Relaxed structures: Ga2SbAs

Biaxial strain was applied to Ga2SbAs in the (100) plane. Positive strain is tensile. Indices refer to the conventional cell of the ordered crystal (P-4m2). On the cubic axes of the simpler crystal in which As and Sb aren't told apart, (100) is of the type {110}. The atoms and the rest of the lattice relaxed, so that the only stress is the imposed one.

Ga2SbAs (P-4m2), +0.75% biaxial strain in the (100) plane, relaxed in r2SCAN:
{"group": "Pmm2", "cell": {"a": 4.16, "b": 4.206, "c": 5.947}, "sites": [["As", "1c", 0.5, 0, 0.2506], ["Ga", "1a", 0, 0, 0.0163], ["Ga", "1d", 0.5, 0.5, 0.4823], ["Sb", "1b", 0, 0.5, 0.7508]]}

Ga2SbAs (P-4m2), +1.5% biaxial strain in the (100) plane, relaxed in r2SCAN:
{"group": "Pmm2", "cell": {"a": 4.145, "b": 4.238, "c": 5.991}, "sites": [["As", "1c", 0.5, 0, 0.2512], ["Ga", "1a", 0, 0, 0.0155], ["Ga", "1d", 0.5, 0.5, 0.4818], ["Sb", "1b", 0, 0.5, 0.7515]]}

Ga2SbAs (P-4m2), +2.25% biaxial strain in the (100) plane, relaxed in r2SCAN:
{"group": "Pmm2", "cell": {"a": 4.132, "b": 4.269, "c": 6.035}, "sites": [["As", "1c", 0.5, 0, 0.2517], ["Ga", "1a", 0, 0, 0.0148], ["Ga", "1d", 0.5, 0.5, 0.4812], ["Sb", "1b", 0, 0.5, 0.7523]]}

Ga2SbAs (P-4m2), +2.25% biaxial strain in the (100) plane, other dimensions held, relaxed in r2SCAN:
{"group": "Pmm2", "cell": {"a": 4.175, "b": 4.269, "c": 6.035}, "sites": [["As", "1c", 0.5, 0, 0.2511], ["Ga", "1a", 0, 0, 0.0153], ["Ga", "1d", 0.5, 0.5, 0.4819], ["Sb", "1b", 0, 0.5, 0.7516]]}
